Relaxed structures: TaWMoP3

One point defect at a time was put into TaWMoP3: Ta vacancy; Ta-on-W antisite; H interstitial. The perfect cell has 24 atoms. Its lattice was held, and the atoms relaxed.

A neutral Ta vacancy in TaWMoP3 (P3m1), 24-atom cell, relaxed in PBEsol (VASP):
{"group": "P3m1", "cell": {"a": 6.464, "c": 9.694}, "sites": [["Mo", "1a", 0, 0, 0.6625], ["Mo", "3d", 0.0051, 0.5026, 0.6643], ["P", "1c", "2/3", "1/3", 0.1712], ["P", "1c", "2/3", "1/3", 0.4996], ["P", "1c", "2/3", "1/3", 0.8289], ["P", "3d", 0.1602, 0.3204, 0.1719], ["P", "3d", 0.1602, 0.3205, 0.8273], ["P", "3d", 0.168, 0.3361, 0.5007], ["Ta", "3d", 0.0032, 0.5016, 0.9998], ["W", "1a", 0, 0, 0.3378], ["W", "3d", 0.0066, 0.5033, 0.3363]]}

A neutral Ta-on-W antisite in TaWMoP3 (P3m1), 24-atom cell, relaxed in PBEsol (VASP):
{"group": "P3m1", "cell": {"a": 6.464, "c": 9.694}, "sites": [["Mo", "1a", 0, 0, 0.6641], ["Mo", "3d", 0.5003, 0.0006, 0.6641], ["P", "1c", "2/3", "1/3", 0.1725], ["P", "1c", "2/3", "1/3", 0.5002], ["P", "1c", "2/3", "1/3", 0.827], ["P", "3d", 0.1665, 0.3329, 0.827], ["P", "3d", 0.1678, 0.3355, 0.1708], ["P", "3d", 0.1679, 0.3358, 0.5024], ["Ta", "1a", 0, 0, 0.3371], ["Ta", "1a", 0, 0, 0.9994], ["Ta", "3d", 0.5002, 0.0003, 0.9984], ["W", "3d", 0.0011, 0.5006, 0.3372]]}

A neutral H interstitial in TaWMoP3 (P3m1), 24-atom cell, relaxed in PBEsol (VASP):
{"group": "P3m1", "cell": {"a": 6.464, "c": 9.694}, "sites": [["H", "1a", 0, 0, 0.0034], ["Mo", "1c", "2/3", "1/3", 0.6655], ["Mo", "3d", 0.1663, 0.3326, 0.6668], ["P", "1b", "1/3", "2/3", 0.1774], ["P", "1b", "1/3", "2/3", 0.5039], ["P", "1b", "1/3", "2/3", 0.8293], ["P", "3d", 0.3321, 0.1661, 0.504], ["P", "3d", 0.3377, 0.1688, 0.1772], ["P", "3d", 0.3378, 0.1689, 0.8293], ["Ta", "1c", "2/3", "1/3", 0.0028], ["Ta", "3d", 0.1686, 0.3372, 0.0028], ["W", "1c", "2/3", "1/3", 0.3418], ["W", "3d", 0.1662, 0.3325, 0.3406]]}
